Relaxed structures from a DFT study of P on O's site in HfO2 (P42/nmc)

They can include metastable forms and reference structures, such as a clean host or a free molecule. Learned potentials proposed many of the starting structures, and made any amorphous part.

A periodic cell (Hf20O39P, charge +7), relaxed in DD-RSH-CAM:
60
Lattice="3.5764 7.1528 -5.2019 3.5764 7.1528 5.2019 7.1528 -3.5764 -5.2019" pbc="T T T"
O 9.866 3.256 -8.309
O 9.863 5.702 -8.289
O 7.832 4.491 -7.458
Hf 6.049 4.533 -6.495
Hf 9.625 4.497 -6.328
O 9.776 2.633 -5.511
O 10.057 6.361 -5.524
O 6.77 -1.411 -5.391
O 6.216 2.781 -5.322
O 6.202 6.275 -5.257
O 7.913 0.968 -5.062
O 8.069 8.115 -5.006
O 11.831 8.225 -5.027
O 8.205 4.583 -4.846
P 6.5 -2.662 -4.277
Hf 11.657 6.198 -4.054
Hf 4.433 2.645 -3.932
Hf 7.883 2.757 -3.898
Hf 4.595 6.032 -3.893
O 4.524 8.072 -3.872
Hf 8.154 -0.612 -3.845
Hf 7.926 6.392 -3.792
Hf 7.943 9.841 -3.815
Hf 11.439 9.811 -3.738
O 9.727 2.683 -2.844
O 9.831 6.37 -2.848
O 2.761 2.58 -2.684
O 6.121 2.73 -2.687
O 9.71 9.777 -2.673
O 6.148 6.359 -2.588
O 6.201 9.839 -2.614
O 4.313 4.564 -2.461
O 7.961 11.639 -2.487
O 7.922 0.887 -2.424
O 7.877 4.548 -2.359
O 8.017 8.04 -2.369
O 11.699 8.193 -2.424
O 4.59 0.658 -2.339
Hf 9.816 4.523 -1.807
Hf 2.802 0.88 -1.372
Hf 6.057 4.483 -1.339
Hf 9.872 8.166 -1.346
Hf 6.206 11.503 -1.323
Hf 2.62 4.319 -1.199
Hf 6.3 1.089 -1.127
Hf 6.435 7.912 -1.08
O 10.393 3.285 -0.215
O 2.533 2.598 -0.075
O 4.466 7.948 -0.115
O 6.262 9.74 -0.092
O 6.37 2.843 -0.041
O 6.332 6.093 0.003
O 4.354 4.39 0.139
O 7.882 11.571 0.107
O 8.139 7.918 0.217
O 8.491 4.473 0.492
Hf 4.351 6.223 1.208
Hf 7.821 6.228 1.521
O 6.097 6.319 2.547
O 4.46 8.099 2.489

A periodic cell (Hf20O39P, charge +6, net moment 1 μB), relaxed in DD-RSH-CAM:
60
Lattice="3.5764 7.1528 -5.2019 3.5764 7.1528 5.2019 7.1528 -3.5764 -5.2019" pbc="T T T"
O 9.803 3.269 -8.44
O 7.837 4.458 -7.541
Hf 9.834 4.483 -6.464
Hf 6.179 4.588 -6.399
O 9.663 2.635 -5.577
O 10.107 6.349 -5.61
O 6.254 2.747 -5.363
O 6.147 6.418 -5.28
O 7.924 0.861 -5.006
O 4.351 4.466 -4.966
O 8.111 4.606 -4.985
O 8.156 8.119 -5.023
O 11.872 8.229 -5.028
P 6.374 -2.65 -4.42
Hf 4.486 2.592 -4.016
Hf 7.963 2.748 -4.006
Hf 11.714 6.233 -4.026
Hf 7.986 6.377 -3.903
Hf 8.16 -0.777 -3.77
Hf 4.588 6.174 -3.794
Hf 8.023 9.805 -3.796
Hf 11.412 9.781 -3.728
O 6.209 -1.449 -3.21
O 9.804 2.645 -2.897
O 9.837 6.326 -2.938
O 2.864 2.663 -2.714
O 6.099 2.727 -2.723
O 6.311 6.188 -2.718
O 9.723 9.676 -2.671
O 6.308 9.946 -2.691
O 4.61 0.636 -2.381
O 7.957 0.822 -2.42
O 7.94 4.389 -2.448
O 4.606 8.048 -2.387
O 7.978 7.996 -2.374
O 11.695 8.116 -2.423
O 8.079 11.641 -2.378
O 4.292 4.778 -2.314
Hf 9.859 4.502 -1.894
Hf 2.801 0.903 -1.44
Hf 6.11 4.462 -1.42
Hf 9.834 8.09 -1.314
Hf 6.273 11.51 -1.326
Hf 6.321 1.084 -1.176
Hf 2.588 4.277 -1.154
Hf 6.246 7.91 -1.248
O 10.453 3.32 -0.282
O 10.293 5.758 -0.287
O 6.27 9.713 -0.162
O 2.445 2.456 -0.076
O 6.372 2.843 -0.057
O 6.283 6.101 -0.084
O 4.283 4.346 0.216
O 4.402 7.933 0.175
O 8.223 7.895 0.204
O 8.416 4.451 0.361
Hf 4.43 6.141 1.242
Hf 7.805 6.249 1.439
O 6.123 6.321 2.498
O 4.579 8.192 2.647

A periodic cell (Hf20O39P, charge +5), relaxed in DD-RSH-CAM:
60
Lattice="3.5764 7.1528 -5.2019 3.5764 7.1528 5.2019 7.1528 -3.5764 -5.2019" pbc="T T T"
O 9.793 3.126 -8.247
O 7.884 4.574 -7.551
Hf 9.844 4.468 -6.494
Hf 6.199 4.595 -6.41
O 10.111 6.331 -5.654
O 9.802 2.65 -5.601
O 6.262 2.718 -5.382
O 6.117 6.462 -5.311
O 8.05 4.597 -4.997
O 8.212 8.13 -4.968
O 8.005 0.914 -4.936
O 4.468 4.441 -4.948
O 11.801 8.174 -4.94
P 6.477 -2.329 -4.425
Hf 4.47 2.623 -3.967
Hf 7.903 2.779 -3.982
Hf 11.678 6.215 -3.979
Hf 4.451 6.238 -3.886
Hf 7.948 6.361 -3.862
Hf 8.116 9.83 -3.788
Hf 8.324 -0.686 -3.657
Hf 11.509 9.798 -3.725
O 6.253 -1.273 -3.236
O 9.772 2.733 -3.063
O 9.813 6.217 -3.007
O 2.823 2.661 -2.71
O 6.139 2.71 -2.727
O 6.213 6.271 -2.748
O 9.792 9.742 -2.663
O 6.432 9.925 -2.639
O 7.899 4.458 -2.436
O 4.291 4.709 -2.391
O 11.659 8.082 -2.369
O 4.588 8.201 -2.352
O 8.093 11.699 -2.405
O 4.602 0.676 -2.347
O 8.052 0.876 -2.338
O 8.046 7.965 -2.333
Hf 9.815 4.381 -1.843
Hf 2.781 0.925 -1.423
Hf 6.065 4.506 -1.443
Hf 9.85 8.068 -1.272
Hf 2.6 4.312 -1.173
Hf 6.26 7.987 -1.244
Hf 6.344 11.628 -1.2
Hf 6.348 1.082 -1.131
O 10.28 2.824 -0.527
O 10.232 5.943 -0.397
O 2.479 2.498 -0.051
O 6.445 2.891 -0.075
O 6.317 6.108 -0.112
O 6.295 9.779 -0.126
O 4.345 4.34 0.174
O 8.184 7.944 0.24
O 4.499 7.958 0.209
O 8.561 4.489 0.376
Hf 4.418 6.144 1.2
Hf 7.784 6.303 1.447
O 6.113 6.37 2.469
O 4.547 8.198 2.766

A periodic cell (Hf20O39P, charge +4, net moment 1 μB), relaxed in DD-RSH-CAM:
60
Lattice="3.5764 7.1528 -5.2019 3.5764 7.1528 5.2019 7.1528 -3.5764 -5.2019" pbc="T T T"
O 9.826 3.109 -8.27
O 7.908 4.576 -7.533
Hf 9.841 4.473 -6.549
Hf 6.197 4.569 -6.421
O 10.045 6.301 -5.664
O 13.748 9.799 -5.687
O 9.88 2.676 -5.618
O 6.277 2.687 -5.397
O 6.09 6.448 -5.333
O 8.004 4.582 -4.982
O 8.2 8.119 -4.969
O 8.1 0.957 -4.911
O 4.521 4.397 -4.94
O 11.73 8.115 -4.911
P 6.536 -2.168 -4.554
Hf 7.912 2.796 -3.956
Hf 4.469 2.597 -3.946
Hf 4.434 6.186 -3.919
Hf 11.673 6.198 -3.927
Hf 7.977 6.339 -3.856
Hf 8.128 9.823 -3.791
Hf 11.558 9.822 -3.783
Hf 8.34 -0.687 -3.668
O 6.233 -1.223 -3.257
O 9.774 2.75 -3.054
O 9.823 6.212 -3.029
O 6.207 6.284 -2.77
O 2.803 2.658 -2.717
O 6.16 2.706 -2.744
O 9.825 9.778 -2.714
O 6.448 9.859 -2.645
O 4.594 0.709 -2.357
O 7.91 4.473 -2.405
O 4.306 4.684 -2.403
O 11.675 8.118 -2.354
O 8.077 11.673 -2.401
O 8.052 0.858 -2.302
O 8.068 7.968 -2.336
O 4.566 8.218 -2.307
Hf 9.818 4.343 -1.716
Hf 2.785 0.92 -1.397
Hf 6.082 4.51 -1.447
Hf 9.857 8.084 -1.299
Hf 2.607 4.33 -1.169
Hf 6.262 7.983 -1.24
Hf 6.318 11.55 -1.201
Hf 6.35 1.055 -1.127
O 10.105 6.156 -0.463
O 2.501 2.511 -0.067
O 6.461 2.884 -0.115
O 6.3 6.107 -0.132
O 6.293 9.775 -0.116
O 4.357 4.334 0.177
O 8.123 7.961 0.237
O 4.548 7.971 0.278
O 8.535 4.563 0.386
Hf 4.399 6.14 1.2
Hf 7.775 6.308 1.431
O 6.105 6.362 2.462
O 4.534 8.209 2.888

A periodic cell (Hf20O39P, charge +3), relaxed in DD-RSH-CAM:
60
Lattice="3.5764 7.1528 -5.2019 3.5764 7.1528 5.2019 7.1528 -3.5764 -5.2019" pbc="T T T"
O 9.625 2.548 -7.917
O 8.027 4.527 -7.728
Hf 6.338 4.323 -6.475
Hf 9.786 4.536 -6.518
O 6.757 6.156 -5.793
O 9.999 2.752 -5.467
O 6.218 2.551 -5.438
O 9.869 6.278 -5.441
O 13.426 9.949 -5.312
O 8.126 4.343 -5.067
O 8.132 8.119 -5.111
O 4.571 4.518 -5.046
O 8.29 0.942 -4.826
O 11.477 8.167 -4.826
Hf 8.003 6.229 -4.051
Hf 11.556 10.025 -4.004
Hf 4.472 2.658 -3.944
Hf 11.634 6.403 -3.865
Hf 8.114 2.732 -3.843
Hf 8.057 9.737 -3.84
Hf 4.294 6.059 -3.673
Hf 8.132 -0.603 -3.59
O 6.213 5.969 -3.125
O 6.279 2.768 -2.888
O 9.806 6.106 -2.873
O 6.324 -0.913 -2.77
O 2.691 2.498 -2.762
O 9.937 2.807 -2.798
O 9.835 9.757 -2.82
O 4.753 0.922 -2.562
O 6.347 9.959 -2.619
O 7.996 4.455 -2.504
O 7.911 7.935 -2.492
O 4.33 4.381 -2.396
O 8.213 11.747 -2.442
O 4.475 7.946 -2.328
O 8.132 1.019 -2.224
O 11.541 7.772 -2.19
Hf 3.049 0.744 -1.585
Hf 6.223 4.466 -1.507
Hf 9.673 8.002 -1.419
Hf 2.563 4.553 -1.25
Hf 9.583 4.596 -1.349
Hf 6.493 11.774 -1.309
Hf 6.351 0.982 -1.17
Hf 6.144 8.173 -1.114
O 5.888 6.182 -0.496
O 6.252 2.815 -0.222
O 9.712 6.379 -0.234
O 6.218 10.037 -0.126
P 1.135 0.937 0.108
O 2.292 2.115 0.111
O 7.98 4.602 0.073
O 7.843 8.05 0.139
O 4.071 4.217 0.24
O 4.57 8.125 0.436
Hf 4.476 6.12 1.106
Hf 8.195 6.316 1.281
O 6.285 6.587 2.07
O 4.49 8.036 3.703

A periodic cell (Hf20O39P, charge +2, net moment 1 μB), relaxed in DD-RSH-CAM:
60
Lattice="3.5764 7.1528 -5.2019 3.5764 7.1528 5.2019 7.1528 -3.5764 -5.2019" pbc="T T T"
O 9.543 2.55 -7.873
O 7.978 4.496 -7.697
Hf 6.256 4.433 -6.527
Hf 9.738 4.425 -6.504
O 5.959 2.621 -5.674
O 6.753 6.213 -5.74
O 9.999 2.677 -5.361
O 9.86 6.192 -5.39
O 13.363 9.903 -5.296
O 8.069 4.325 -5.064
O 4.497 4.565 -5.057
O 8.191 8.129 -5.081
O 8.076 1.142 -4.95
O 11.617 8.054 -4.903
Hf 4.484 2.633 -4.053
Hf 7.955 6.207 -4.001
Hf 11.518 9.971 -4.039
Hf 11.615 6.328 -3.873
Hf 7.881 9.79 -3.869
Hf 7.953 -0.478 -3.83
Hf 8.21 2.814 -3.75
Hf 4.196 5.99 -3.612
O 6.274 2.925 -3.115
O 6.161 5.909 -3.089
O 9.785 9.662 -3
O 2.665 2.356 -2.939
O 9.818 6.086 -2.826
O 6.142 9.837 -2.798
O 6.335 -0.948 -2.724
O 10.02 2.898 -2.723
O 4.796 0.963 -2.533
O 7.878 7.895 -2.491
O 8.081 11.632 -2.461
O 4.246 4.306 -2.386
O 8.015 4.489 -2.416
O 8.116 1.074 -2.321
O 4.395 7.699 -2.223
O 11.562 7.736 -2.24
Hf 3.083 0.895 -1.476
Hf 6.135 4.426 -1.494
Hf 9.684 8.017 -1.457
Hf 9.629 4.573 -1.27
Hf 6.387 11.745 -1.258
Hf 6.386 0.83 -1.171
Hf 2.532 4.488 -1.197
Hf 6.152 8.096 -1.212
O 6.521 2.715 -0.451
O 6.057 6.191 -0.44
O 6.298 9.943 -0.277
O 2.656 2.663 -0.218
O 9.875 6.391 -0.145
O 7.885 7.968 0.135
O 4.512 4.312 0.179
O 8.072 4.617 0.162
P 1.222 0.885 0.339
O 4.592 8.078 0.424
Hf 4.569 6.138 1.122
Hf 8.146 6.31 1.324
O 6.284 6.523 2.207
O 4.56 8.048 3.92

A periodic cell (Hf20O39P, net moment 1 μB), relaxed in DD-RSH-CAM:
60
Lattice="3.5764 7.1528 -5.2019 3.5764 7.1528 5.2019 7.1528 -3.5764 -5.2019" pbc="T T T"
O 9.546 2.531 -7.929
O 7.976 4.455 -7.66
Hf 6.294 4.363 -6.477
Hf 9.728 4.43 -6.49
Hf 9.873 7.936 -6.289
O 6.765 6.191 -5.829
O 6.168 2.563 -5.541
O 10.024 2.723 -5.416
O 13.293 9.77 -5.365
O 9.819 6.123 -5.337
O 8.057 4.323 -4.991
O 4.539 4.513 -5.047
O 8.195 8.047 -4.996
O 8.274 1.029 -4.804
P 4.867 8.026 -4.789
O 11.444 7.986 -4.75
Hf 4.488 2.621 -4.024
Hf 7.9 6.237 -4.027
Hf 7.959 9.832 -4.008
Hf 11.499 9.916 -4.025
Hf 7.898 -0.564 -3.744
Hf 8.094 2.765 -3.732
Hf 4.16 5.976 -3.701
Hf 11.5 6.228 -3.706
O 6.153 5.91 -3.098
O 2.709 2.509 -3.042
O 6.232 2.924 -3.01
O 9.784 9.673 -2.909
O 6.215 10.048 -2.935
O 9.934 2.725 -2.784
O 9.637 6.21 -2.769
O 6.246 -0.938 -2.666
O 4.728 0.976 -2.495
O 7.808 7.991 -2.486
O 8.179 11.701 -2.416
O 4.297 4.405 -2.343
O 8.06 4.379 -2.311
O 8.019 1.017 -2.213
O 4.387 7.799 -2.227
O 11.529 7.707 -2.104
Hf 2.887 0.93 -1.544
Hf 9.598 7.998 -1.451
Hf 6.156 4.462 -1.436
Hf 6.419 11.673 -1.384
Hf 2.56 4.509 -1.202
Hf 9.758 4.506 -1.241
Hf 6.144 8.094 -1.23
O 3.067 2.732 -0.475
O 6.184 6.252 -0.443
O 6.384 9.926 -0.388
O 6.36 2.705 -0.341
O 9.886 6.382 -0.115
O 7.959 7.99 0.127
O 8.101 4.562 0.218
O 4.623 4.475 0.255
O 4.615 8.118 0.361
Hf 4.53 6.246 1.202
Hf 8.122 6.293 1.3
O 6.314 6.552 2.122
O 4.441 8.199 3.065

A periodic cell (Hf20O39P, charge +7), relaxed in HSE06:
60
Lattice="3.5764 7.1528 -5.2019 3.5764 7.1528 5.2019 7.1528 -3.5764 -5.2019" pbc="T T T"
O 9.864 3.249 -8.311
O 9.864 5.71 -8.289
O 7.828 4.495 -7.443
Hf 6.041 4.539 -6.495
Hf 9.618 4.495 -6.323
O 9.783 2.631 -5.523
O 10.07 6.36 -5.538
O 6.764 -1.399 -5.409
O 6.219 2.786 -5.336
O 6.2 6.277 -5.266
O 7.912 0.973 -5.052
O 8.073 8.115 -4.987
O 11.839 8.219 -5.015
O 8.214 4.585 -4.828
P 6.497 -2.661 -4.278
Hf 11.655 6.185 -4.06
Hf 8.156 -0.612 -3.852
Hf 4.431 2.653 -3.937
Hf 7.879 2.758 -3.897
Hf 4.596 6.033 -3.895
O 4.532 8.074 -3.877
Hf 7.922 6.395 -3.784
Hf 7.94 9.841 -3.814
Hf 11.436 9.805 -3.741
O 9.726 2.692 -2.861
O 9.831 6.364 -2.864
O 2.766 2.582 -2.698
O 6.118 2.727 -2.7
O 9.705 9.777 -2.688
O 6.15 6.363 -2.594
O 6.204 9.838 -2.63
O 7.956 11.64 -2.474
O 7.921 0.881 -2.416
O 4.313 4.577 -2.446
O 8.022 8.032 -2.351
O 11.699 8.206 -2.407
O 4.589 0.647 -2.317
O 7.873 4.546 -2.348
Hf 9.814 4.525 -1.815
Hf 2.802 0.883 -1.376
Hf 6.058 4.481 -1.342
Hf 9.879 8.177 -1.349
Hf 6.203 11.487 -1.325
Hf 2.623 4.323 -1.198
Hf 6.301 1.084 -1.125
Hf 6.443 7.899 -1.07
O 10.393 3.279 -0.232
O 2.529 2.598 -0.09
O 6.378 2.84 -0.057
O 4.472 7.944 -0.1
O 6.262 9.734 -0.105
O 6.337 6.086 -0.002
O 7.879 11.569 0.115
O 4.353 4.388 0.154
O 8.134 7.924 0.238
O 8.477 4.474 0.498
Hf 4.347 6.224 1.207
Hf 7.818 6.229 1.53
O 6.09 6.322 2.539
O 4.463 8.103 2.5

A periodic cell (Hf20O39P, charge +6, atomic moments summing to 0.6 μB), relaxed in HSE06:
60
Lattice="3.5764 7.1528 -5.2019 3.5764 7.1528 5.2019 7.1528 -3.5764 -5.2019" pbc="T T T"
O 9.8 3.258 -8.434
O 7.835 4.46 -7.529
Hf 9.833 4.482 -6.467
Hf 6.176 4.599 -6.396
O 9.662 2.632 -5.592
O 10.115 6.352 -5.623
O 6.256 2.753 -5.376
O 6.142 6.423 -5.29
O 7.924 0.869 -4.994
O 4.35 4.459 -4.952
O 8.111 4.612 -4.974
O 8.159 8.12 -5.009
O 11.883 8.224 -5.016
P 6.381 -2.647 -4.411
Hf 4.488 2.587 -4.022
Hf 7.966 2.759 -4.012
Hf 11.713 6.223 -4.03
Hf 7.985 6.38 -3.901
Hf 8.161 -0.77 -3.775
Hf 4.585 6.165 -3.794
Hf 8.025 9.803 -3.798
Hf 11.41 9.775 -3.73
O 6.208 -1.432 -3.203
O 9.835 6.316 -2.953
O 9.806 2.656 -2.914
O 2.87 2.666 -2.728
O 6.1 2.726 -2.737
O 6.311 6.183 -2.727
O 9.718 9.669 -2.684
O 6.311 9.95 -2.706
O 4.61 0.629 -2.363
O 7.959 0.817 -2.407
O 7.941 4.387 -2.437
O 4.606 8.049 -2.384
O 7.976 7.986 -2.36
O 11.691 8.121 -2.409
O 8.077 11.646 -2.364
O 4.293 4.789 -2.293
Hf 9.861 4.504 -1.896
Hf 2.798 0.906 -1.446
Hf 6.116 4.457 -1.426
Hf 6.241 7.898 -1.25
Hf 9.834 8.096 -1.314
Hf 6.272 11.498 -1.325
Hf 6.32 1.083 -1.172
Hf 2.586 4.276 -1.153
O 10.458 3.316 -0.295
O 10.291 5.771 -0.302
O 6.269 9.702 -0.176
O 2.435 2.453 -0.088
O 6.378 2.841 -0.068
O 6.285 6.097 -0.094
O 4.276 4.344 0.231
O 4.4 7.928 0.18
O 8.231 7.897 0.219
O 8.408 4.453 0.375
Hf 4.43 6.14 1.241
Hf 7.804 6.254 1.442
O 6.118 6.325 2.489
O 4.582 8.2 2.656

A periodic cell (Hf20O39P, charge +5), relaxed in HSE06:
60
Lattice="3.5764 7.1528 -5.2019 3.5764 7.1528 5.2019 7.1528 -3.5764 -5.2019" pbc="T T T"
O 9.795 3.143 -8.273
O 7.884 4.575 -7.54
Hf 9.844 4.473 -6.5
Hf 6.196 4.598 -6.413
O 10.121 6.334 -5.667
O 9.82 2.648 -5.626
O 6.266 2.721 -5.392
O 6.114 6.463 -5.322
O 8.053 4.6 -4.985
O 8.214 8.128 -4.954
O 8.013 0.922 -4.922
O 4.471 4.433 -4.936
O 11.809 8.17 -4.924
P 6.482 -2.339 -4.421
Hf 4.47 2.617 -3.972
Hf 7.896 2.786 -3.98
Hf 11.678 6.204 -3.978
Hf 4.458 6.215 -3.888
Hf 7.947 6.358 -3.861
Hf 8.114 9.827 -3.787
Hf 8.324 -0.677 -3.656
Hf 11.502 9.795 -3.731
O 6.255 -1.256 -3.227
O 9.769 2.744 -3.081
O 9.814 6.205 -3.03
O 6.212 6.269 -2.756
O 2.83 2.663 -2.721
O 6.137 2.708 -2.738
O 9.786 9.739 -2.672
O 6.437 9.928 -2.645
O 7.894 4.457 -2.428
O 4.287 4.721 -2.373
O 11.659 8.089 -2.355
O 8.088 11.709 -2.39
O 4.6 0.667 -2.332
O 8.055 0.878 -2.32
O 8.05 7.948 -2.315
O 4.586 8.202 -2.346
Hf 9.812 4.387 -1.848
Hf 2.774 0.924 -1.428
Hf 6.068 4.502 -1.442
Hf 9.852 8.065 -1.262
Hf 2.597 4.306 -1.167
Hf 6.257 7.984 -1.243
Hf 6.345 11.631 -1.195
Hf 6.345 1.077 -1.131
O 10.286 2.831 -0.533
O 10.21 5.965 -0.415
O 2.464 2.486 -0.057
O 6.448 2.887 -0.082
O 6.325 6.102 -0.125
O 6.298 9.777 -0.138
O 4.341 4.334 0.187
O 4.506 7.955 0.219
O 8.186 7.948 0.255
O 8.546 4.487 0.371
Hf 4.414 6.146 1.198
Hf 7.79 6.304 1.444
O 6.111 6.374 2.455
O 4.547 8.207 2.783

A periodic cell (Hf20O39P, charge +4, atomic moments summing to 0.7 μB), relaxed in HSE06:
60
Lattice="3.5764 7.1528 -5.2019 3.5764 7.1528 5.2019 7.1528 -3.5764 -5.2019" pbc="T T T"
O 9.825 3.122 -8.294
O 7.903 4.578 -7.525
Hf 9.84 4.477 -6.562
Hf 6.194 4.575 -6.42
O 10.051 6.305 -5.676
O 13.762 9.803 -5.7
O 9.889 2.675 -5.641
O 6.28 2.691 -5.408
O 6.08 6.449 -5.345
O 8.003 4.588 -4.974
O 8.199 8.119 -4.956
O 8.103 0.961 -4.896
O 4.523 4.388 -4.928
O 11.737 8.113 -4.898
P 6.557 -2.183 -4.55
Hf 7.906 2.805 -3.96
Hf 4.467 2.586 -3.949
Hf 4.438 6.171 -3.917
Hf 11.673 6.191 -3.928
Hf 7.975 6.341 -3.852
Hf 8.126 9.823 -3.79
Hf 11.549 9.821 -3.788
Hf 8.341 -0.679 -3.659
O 6.235 -1.213 -3.253
O 9.773 2.763 -3.075
O 9.822 6.208 -3.043
O 6.156 2.708 -2.755
O 6.208 6.28 -2.775
O 2.808 2.658 -2.727
O 9.819 9.772 -2.721
O 6.452 9.866 -2.647
O 7.904 4.472 -2.402
O 4.302 4.694 -2.386
O 8.073 11.68 -2.389
O 4.591 0.701 -2.343
O 8.055 0.861 -2.284
O 8.067 7.96 -2.323
O 11.677 8.125 -2.339
O 4.57 8.221 -2.299
Hf 9.811 4.342 -1.721
Hf 2.78 0.92 -1.404
Hf 6.083 4.506 -1.447
Hf 9.858 8.083 -1.297
Hf 2.605 4.324 -1.158
Hf 6.259 7.979 -1.239
Hf 6.317 11.548 -1.194
Hf 6.345 1.053 -1.124
O 10.108 6.158 -0.473
O 2.485 2.502 -0.072
O 6.462 2.881 -0.124
O 6.307 6.105 -0.144
O 6.298 9.77 -0.123
O 4.355 4.329 0.19
O 8.133 7.961 0.249
O 4.552 7.97 0.288
O 8.525 4.558 0.387
Hf 4.398 6.14 1.193
Hf 7.782 6.304 1.432
O 6.101 6.37 2.447
O 4.53 8.218 2.901

A periodic cell (Hf20O39P, charge +3), relaxed in HSE06:
60
Lattice="3.5764 7.1528 -5.2019 3.5764 7.1528 5.2019 7.1528 -3.5764 -5.2019" pbc="T T T"
O 9.615 2.538 -7.928
O 8.025 4.525 -7.72
Hf 6.335 4.316 -6.474
Hf 9.785 4.54 -6.52
O 6.752 6.152 -5.8
O 6.215 2.546 -5.452
O 10.009 2.76 -5.478
O 9.872 6.276 -5.454
O 13.433 9.955 -5.321
O 8.126 4.343 -5.062
O 8.134 8.114 -5.101
O 4.568 4.516 -5.036
O 8.303 0.951 -4.81
O 11.465 8.171 -4.807
Hf 7.997 6.226 -4.055
Hf 11.556 10.031 -4.01
Hf 4.471 2.655 -3.94
Hf 11.64 6.407 -3.857
Hf 8.115 2.738 -3.836
Hf 8.05 9.732 -3.846
Hf 4.284 6.043 -3.665
Hf 8.138 -0.597 -3.589
O 6.206 5.958 -3.146
O 6.279 2.77 -2.9
O 9.803 6.105 -2.888
O 6.329 -0.921 -2.787
O 2.697 2.489 -2.771
O 9.936 2.809 -2.811
O 9.832 9.755 -2.836
O 4.76 0.917 -2.553
O 6.351 9.963 -2.622
O 7.996 4.453 -2.497
O 7.904 7.932 -2.485
O 4.33 4.379 -2.384
O 8.218 11.758 -2.431
O 4.476 7.941 -2.322
O 8.135 1.015 -2.211
O 11.537 7.754 -2.168
Hf 3.047 0.74 -1.587
Hf 6.224 4.469 -1.515
Hf 9.666 8.004 -1.425
Hf 9.584 4.604 -1.35
Hf 6.502 11.776 -1.31
Hf 6.355 0.981 -1.164
Hf 2.562 4.565 -1.247
Hf 6.141 8.179 -1.105
O 5.882 6.183 -0.51
O 6.251 2.818 -0.237
O 9.711 6.383 -0.246
O 6.215 10.044 -0.132
P 1.126 0.931 0.129
O 2.296 2.124 0.11
O 7.981 4.606 0.077
O 7.84 8.051 0.149
O 4.065 4.218 0.254
O 4.579 8.128 0.448
Hf 4.479 6.123 1.105
Hf 8.2 6.317 1.276
O 6.294 6.591 2.06
O 4.49 8.036 3.707

A periodic cell (Hf20O39P, charge +2, atomic moments summing to 0.7 μB), relaxed in HSE06:
60
Lattice="3.5764 7.1528 -5.2019 3.5764 7.1528 5.2019 7.1528 -3.5764 -5.2019" pbc="T T T"
O 9.531 2.542 -7.877
O 7.974 4.495 -7.684
Hf 6.252 4.432 -6.523
Hf 9.737 4.424 -6.503
O 5.948 2.621 -5.689
O 6.746 6.213 -5.744
O 10.005 2.681 -5.367
O 9.864 6.187 -5.399
O 13.37 9.907 -5.303
O 8.069 4.324 -5.056
O 8.191 8.128 -5.069
O 4.495 4.569 -5.045
O 8.082 1.147 -4.935
O 11.614 8.058 -4.89
Hf 4.483 2.63 -4.057
Hf 7.948 6.206 -4.004
Hf 11.518 9.979 -4.046
Hf 11.614 6.332 -3.868
Hf 7.878 9.789 -3.874
Hf 7.952 -0.48 -3.835
Hf 8.213 2.82 -3.741
Hf 4.186 5.988 -3.603
O 6.274 2.932 -3.132
O 6.154 5.9 -3.108
O 2.668 2.349 -2.951
O 9.785 9.657 -3.016
O 9.814 6.084 -2.838
O 6.137 9.825 -2.815
O 6.337 -0.947 -2.732
O 10.022 2.9 -2.729
O 4.803 0.964 -2.524
O 7.875 7.889 -2.478
O 8.08 11.629 -2.451
O 4.241 4.305 -2.379
O 8.015 4.486 -2.406
O 8.118 1.069 -2.314
O 4.391 7.693 -2.218
O 11.558 7.718 -2.221
Hf 3.085 0.898 -1.473
Hf 6.131 4.428 -1.502
Hf 9.679 8.019 -1.462
Hf 9.632 4.58 -1.268
Hf 6.394 11.749 -1.253
Hf 6.385 0.827 -1.161
Hf 2.525 4.494 -1.194
Hf 6.146 8.1 -1.209
O 6.534 2.716 -0.468
O 6.047 6.193 -0.458
O 6.301 9.947 -0.289
O 2.663 2.668 -0.229
O 9.882 6.399 -0.154
O 7.882 7.963 0.143
O 4.521 4.308 0.187
O 8.084 4.625 0.174
P 1.22 0.891 0.358
O 4.602 8.08 0.436
Hf 4.574 6.138 1.117
Hf 8.153 6.311 1.329
O 6.29 6.528 2.196
O 4.561 8.052 3.921

A periodic cell (Hf20O39P, charge +1), relaxed in HSE06:
60
Lattice="3.5764 7.1528 -5.2019 3.5764 7.1528 5.2019 7.1528 -3.5764 -5.2019" pbc="T T T"
O 9.558 2.553 -7.913
O 7.995 4.492 -7.649
Hf 6.305 4.359 -6.472
Hf 9.767 4.439 -6.484
Hf 9.94 7.965 -6.291
O 6.777 6.173 -5.77
O 6.103 2.56 -5.568
O 10.059 2.716 -5.42
O 9.853 6.151 -5.357
O 13.27 9.78 -5.358
O 4.524 4.52 -5.065
O 8.091 4.303 -4.999
O 8.208 8.048 -4.995
O 8.28 1.053 -4.785
O 11.427 8.05 -4.738
Hf 4.477 2.633 -3.989
Hf 7.932 6.189 -3.984
Hf 7.981 9.832 -3.99
Hf 11.51 9.977 -4.009
Hf 11.574 6.324 -3.793
Hf 7.959 -0.566 -3.731
Hf 8.165 2.785 -3.702
Hf 4.161 5.982 -3.702
O 6.131 5.883 -3.131
O 2.669 2.361 -2.981
O 6.265 2.926 -3.047
O 9.799 9.682 -2.915
O 6.262 9.984 -2.865
O 10.019 2.871 -2.759
O 9.781 6.088 -2.777
O 6.299 -0.907 -2.666
O 4.792 0.994 -2.48
O 7.851 7.888 -2.452
O 4.256 4.33 -2.389
O 8.195 11.703 -2.446
O 8.02 4.449 -2.332
O 4.427 7.847 -2.278
O 8.097 1.054 -2.2
O 11.554 7.709 -2.111
Hf 6.117 4.461 -1.478
Hf 3.055 0.912 -1.419
Hf 9.635 7.995 -1.438
Hf 6.467 11.705 -1.368
Hf 2.563 4.512 -1.182
Hf 9.662 4.541 -1.19
Hf 6.159 8.138 -1.207
O 6.091 6.259 -0.485
O 3.006 2.728 -0.394
O 6.39 2.732 -0.361
O 6.268 9.985 -0.305
O 9.875 6.429 -0.093
O 4.613 4.431 0.213
O 8.091 4.622 0.229
O 7.896 8.009 0.157
P 1.196 0.877 0.347
O 4.598 8.116 0.423
Hf 4.592 6.204 1.146
Hf 8.154 6.345 1.354
O 6.313 6.607 2.158
O 4.555 8.112 3.841
